Computed properties of Ga2AlInTeSeS2 (Cm)

This crystal was built from GaAlSeS (P3m1) by making a 1 + 1 superlattice of Al and In (0001) planes (on the ordered crystal's own axes), then replacing 50% of the Se by Te in an ordered pattern.

VASP relaxed the cell in rev-vdW-DF2, with PBE PAW potentials (Al, S, Ga_d, Se, In_d, Te), a 450 eV cutoff, Gaussian smearing of 0.02 eV. That geometry also served for G0W0@PBEsol (VASP).

Computing times, on virtual CPUs of a shared Intel Xeon server
Method | k-points | One run
rev-vdW-DF2 (VASP) | 6×6×6 | 3.5 min on 16 CPUs
r2SCAN+D3(BJ) (VASP) | 6×6×6 | 6 min on 12 CPUs
MGGAC (VASP) | 6×6×6 | 5.1 min on 12 CPUs
HSE06+D3(BJ) (VASP) | 4×4×4 | 1.9 h on 16 CPUs
G0W0@PBEsol (VASP) | 3×2×3 | 20 min on 16 CPUs
One run is the wall time to compute the 16-atom cell from scratch, at fixed geometry with those k-points, plus any analysis of its bands, orbitals and charges, which differs between methods.

The G0W0@PBEsol gap is rough, as its basis and k-mesh aren't fully converged. Spin-orbit coupling is left out of the properties listed below, though the crystal holds Te. The formation energy's elemental references include the S8 molecule.

data_Ga2AlInTeSeS2
_symmetry_space_group_name_H-M 'Cm'
_symmetry_Int_Tables_number 8
_cell_length_a 32.988
_cell_length_b 3.865
_cell_length_c 6.665
_cell_angle_alpha 90
_cell_angle_beta 101.35
_cell_angle_gamma 90
loop_
_atom_site_label
_atom_site_fract_x
_atom_site_fract_y
_atom_site_fract_z
In1 0.0737 0 0.0754
In2 0.5755 0 0.5706
Al1 0.3251 0 0.3271
Al2 0.8252 0 0.8256
S1 0.6109 0 0.9442
S2 0.1133 0 0.4423
S3 0.8531 0 0.1863
S4 0.3538 0 0.6886
Ga1 0.2484 0 0.2559
Ga2 0.7486 0 0.7435
Ga3 0.4942 0 0.4855
Ga4 0.9925 0 0.9992
Te1 0.2059 0 0.8742
Se1 0.7126 0 0.3816
Se2 0.4567 0 0.1252
Te2 0.9512 0 0.6153

At 0 K, the machine-learned potential PET-OMat-S+D3(BJ) finds no imaginary vibration in a supercell of 64 atoms.

Band gap (eV): rev-vdW-DF2 gives 0.81, G0W0@PBEsol gives 1.52
Formation energy (eV/atom): rev-vdW-DF2 gives −0.587
Volume per atom (Å³): rev-vdW-DF2 gives 26.04

In rev-vdW-DF2 the gap is direct in this ordered cell.